Relaxed structures: GaAl4BN6

In GaAl4BN6, one N atom in 18 (site 1 of 4) was replaced by C or O. All runs used one cell of 36 atoms, in which the atoms and the lattice relaxed.

GaAl4BN6 (P3), relaxed in r2SCAN (our DFT code):
{"group": "P3", "cell": {"a": 5.256, "c": 4.863}, "sites": [["Al", "1b", "1/3", "2/3", 0.5011], ["Al", "3d", 0.3465, 0.0111, 0.9972], ["B", "1c", "2/3", "1/3", 0.5039], ["Ga", "1a", 0, 0, 0.4992], ["N", "1a", 0, 0, 0.8997], ["N", "1b", "1/3", "2/3", 0.8871], ["N", "1c", "2/3", "1/3", 0.8342], ["N", "3d", 0.3806, 0.0372, 0.3878]]}

GaAl4BN6 (P3), relaxed in PBEsol (our DFT code):
{"group": "P3", "cell": {"a": 5.261, "c": 4.867}, "sites": [["Al", "1b", "1/3", "2/3", 0.5005], ["Al", "3d", 0.3469, 0.0117, 0.9974], ["B", "1c", "2/3", "1/3", 0.5038], ["Ga", "1a", 0, 0, 0.499], ["N", "1a", 0, 0, 0.8994], ["N", "1b", "1/3", "2/3", 0.8876], ["N", "1c", "2/3", "1/3", 0.8322], ["N", "3d", 0.3818, 0.0391, 0.3885]]}

GaAl4BN6 (P3), relaxed in GAM (VASP):
{"group": "P3", "cell": {"a": 5.297, "c": 4.896}, "sites": [["Al", "1b", "1/3", "2/3", 0.5018], ["Al", "3d", 0.3469, 0.0107, 0.9968], ["B", "1c", "2/3", "1/3", 0.5034], ["Ga", "1a", 0, 0, 0.4981], ["N", "1a", 0, 0, 0.9036], ["N", "1b", "1/3", "2/3", 0.8869], ["N", "1c", "2/3", "1/3", 0.8354], ["N", "3d", 0.3834, 0.0359, 0.3868]]}

C substituting for N (site 1 of 4) in GaAl4BN6 (P3), 1 in 18, spin-polarized, relaxed in r2SCAN (our DFT code):
{"group": "R3", "cell": {"a": 9.107, "c": 14.737}, "sites": [["Al", "9b", 0.0016, 0.3344, 0.1656], ["Al", "9b", 0.214, 0.1059, 0.0003], ["Al", "9b", 0.2147, 0.1064, 0.669], ["Al", "9b", 0.2174, 0.1077, 0.3304], ["B", "3a", 0, 0, 0.1641], ["B", "3a", 0, 0, 0.5025], ["B", "3a", 0, 0, 0.8322], ["C", "3a", 0, 0, 0.3937], ["Ga", "9b", 0.0019, 0.6673, 0.1662], ["N", "3a", 0, 0, 0.0544], ["N", "3a", 0, 0, 0.723], ["N", "9b", 0.0002, 0.3327, 0.0379], ["N", "9b", 0.0008, 0.6668, 0.7005], ["N", "9b", 0.1947, 0.0924, 0.8707], ["N", "9b", 0.1949, 0.0925, 0.2021], ["N", "9b", 0.1963, 0.0932, 0.5407]]}

C substituting for N (site 1 of 4) in GaAl4BN6 (P3), 1 in 18, spin-polarized, relaxed in PBEsol (our DFT code):
{"group": "R3", "cell": {"a": 9.112, "c": 14.754}, "sites": [["Al", "9b", 0.0017, 0.3346, 0.1657], ["Al", "9b", 0.2136, 0.1057, 0.0002], ["Al", "9b", 0.2144, 0.1063, 0.669], ["Al", "9b", 0.2165, 0.1073, 0.3302], ["B", "3a", 0, 0, 0.164], ["B", "3a", 0, 0, 0.5029], ["B", "3a", 0, 0, 0.8323], ["C", "3a", 0, 0, 0.3943], ["Ga", "9b", 0.002, 0.6674, 0.1662], ["N", "3a", 0, 0, 0.0551], ["N", "3a", 0, 0, 0.7238], ["N", "9b", 0.0003, 0.3328, 0.0378], ["N", "9b", 0.0008, 0.6667, 0.7006], ["N", "9b", 0.1937, 0.0922, 0.8705], ["N", "9b", 0.1938, 0.0923, 0.2017], ["N", "9b", 0.195, 0.0929, 0.5406]]}

C substituting for N (site 1 of 4) in GaAl4BN6 (P3), 1 in 18, spin-polarized, relaxed in GAM (VASP):
{"group": "R3", "cell": {"a": 9.181, "c": 14.825}, "sites": [["Al", "9b", 0.0013, 0.3343, 0.1655], ["Al", "9b", 0.2139, 0.1053, 0.0005], ["Al", "9b", 0.2146, 0.1059, 0.6688], ["Al", "9b", 0.2166, 0.1069, 0.3308], ["B", "3a", 0, 0, 0.1644], ["B", "3a", 0, 0, 0.502], ["B", "3a", 0, 0, 0.8324], ["C", "3a", 0, 0, 0.3933], ["Ga", "9b", 0.0018, 0.6673, 0.1666], ["N", "3a", 0, 0, 0.0541], ["N", "3a", 0, 0, 0.7225], ["N", "9b", 0, 0.3328, 0.038], ["N", "9b", 0.0008, 0.667, 0.6991], ["N", "9b", 0.1941, 0.09, 0.8711], ["N", "9b", 0.1943, 0.0902, 0.2026], ["N", "9b", 0.1957, 0.0907, 0.5407]]}

O substituting for N (site 1 of 4) in GaAl4BN6 (P3), 1 in 18, spin-polarized, relaxed in r2SCAN (our DFT code):
{"group": "R3", "cell": {"a": 9.047, "c": 14.972}, "sites": [["Al", "9b", 0.0009, 0.3323, 0.4973], ["Al", "9b", 0.2095, 0.1036, 0.6684], ["Al", "9b", 0.2158, 0.1068, 0.001], ["Al", "9b", 0.2182, 0.1079, 0.3271], ["B", "3a", 0, 0, 0.163], ["B", "3a", 0, 0, 0.5442], ["B", "3a", 0, 0, 0.8369], ["Ga", "9b", 0.001, 0.6653, 0.1643], ["N", "3a", 0, 0, 0.0546], ["N", "3a", 0, 0, 0.7322], ["N", "9b", 0.0009, 0.3313, 0.3712], ["N", "9b", 0.001, 0.6694, 0.3667], ["N", "9b", 0.1963, 0.093, 0.8735], ["N", "9b", 0.1966, 0.0936, 0.2004], ["N", "9b", 0.1983, 0.0941, 0.5393], ["O", "3a", 0, 0, 0.3608]]}

O substituting for N (site 1 of 4) in GaAl4BN6 (P3), 1 in 18, spin-polarized, relaxed in PBEsol (our DFT code):
{"group": "R3", "cell": {"a": 9.061, "c": 14.975}, "sites": [["Al", "9b", 0.0008, 0.3323, 0.1643], ["Al", "9b", 0.21, 0.1038, 0.3354], ["Al", "9b", 0.2155, 0.1067, 0.6675], ["Al", "9b", 0.218, 0.1079, 0.9939], ["B", "3a", 0, 0, 0.2081], ["B", "3a", 0, 0, 0.5034], ["B", "3a", 0, 0, 0.8297], ["Ga", "9b", 0.001, 0.6688, 0.1645], ["N", "3a", 0, 0, 0.3982], ["N", "3a", 0, 0, 0.7219], ["N", "9b", 0.0006, 0.3311, 0.0378], ["N", "9b", 0.0009, 0.6693, 0.0335], ["N", "9b", 0.1949, 0.0927, 0.5397], ["N", "9b", 0.1953, 0.0931, 0.867], ["N", "9b", 0.1962, 0.0931, 0.2062], ["O", "3a", 0, 0, 0.0293]]}

O substituting for N (site 1 of 4) in GaAl4BN6 (P3), 1 in 18, spin-polarized, relaxed in GAM (VASP):
{"group": "R3", "cell": {"a": 9.111, "c": 15.126}, "sites": [["Al", "9b", 0.0008, 0.3357, 0.1638], ["Al", "9b", 0.208, 0.1024, 0.6687], ["Al", "9b", 0.2161, 0.1065, 0.0013], ["Al", "9b", 0.2187, 0.1076, 0.3265], ["B", "3a", 0, 0, 0.163], ["B", "3a", 0, 0, 0.5443], ["B", "3a", 0, 0, 0.8381], ["Ga", "9b", 0.0011, 0.6649, 0.1642], ["N", "3a", 0, 0, 0.0542], ["N", "3a", 0, 0, 0.7335], ["N", "9b", 0.001, 0.3312, 0.3714], ["N", "9b", 0.0011, 0.6695, 0.3653], ["N", "9b", 0.1958, 0.0908, 0.8743], ["N", "9b", 0.1966, 0.0916, 0.2004], ["N", "9b", 0.1969, 0.0912, 0.54], ["O", "3a", 0, 0, 0.3589]]}
